Relaxed structures: GdFe2

In GdFe2, every Fe atom was replaced by Ni or Ru. Each began in the structure of GdFe2, and the atoms and the lattice relaxed within its symmetry.

GdFe2 (F-43m), spin-polarized, relaxed in PBEsol:
{"group": "F-43m", "cell": {"a": 7.125}, "sites": [["Fe", "16e", 0.1248, 0.1248, 0.8752], ["Gd", "4b", 0, 0, 0.5], ["Gd", "4c", 0.25, 0.25, 0.25]]}

GdRu2 (Fd-3m), spin-polarized, not the ground state, relaxed in PBEsol:
{"group": "Fd-3m", "origin": 2, "cell": {"a": 7.47}, "sites": [["Gd", "8a", 0.125, 0.125, 0.125], ["Ru", "16d", 0, 0, 0.5]]}

GdRu2 (started in Fd-3m), spin-polarized, not the ground state, relaxed in r2SCAN (doubtful):
{"group": "F-43m", "cell": {"a": 7.536}, "sites": [["Gd", "4b", 0, 0, 0.5], ["Gd", "4c", 0.25, 0.25, 0.25], ["Ru", "16e", 0.1251, 0.1251, 0.8749]]}

GdRu2 (started in Fd-3m), spin-polarized, not the ground state, relaxed in HSE06:
{"group": "F-43m", "cell": {"a": 7.51}, "sites": [["Gd", "4b", 0, 0, 0.5], ["Gd", "4c", 0.25, 0.25, 0.25], ["Ru", "16e", 0.1251, 0.1251, 0.8749]]}

GdRu2 (Fd-3m), held on the lattice of GdFe2, spin-polarized, relaxed in PBEsol:
{"group": "Fd-3m", "origin": 2, "cell": {"a": 7.125}, "sites": [["Gd", "8a", 0.125, 0.125, 0.125], ["Ru", "16d", 0, 0, 0.5]]}

GdRu2 (Fd-3m), held on the lattice of GdFe2, spin-polarized, relaxed in r2SCAN:
{"group": "Fd-3m", "origin": 2, "cell": {"a": 7.364}, "sites": [["Gd", "8a", 0.125, 0.125, 0.125], ["Ru", "16d", 0, 0, 0.5]]}
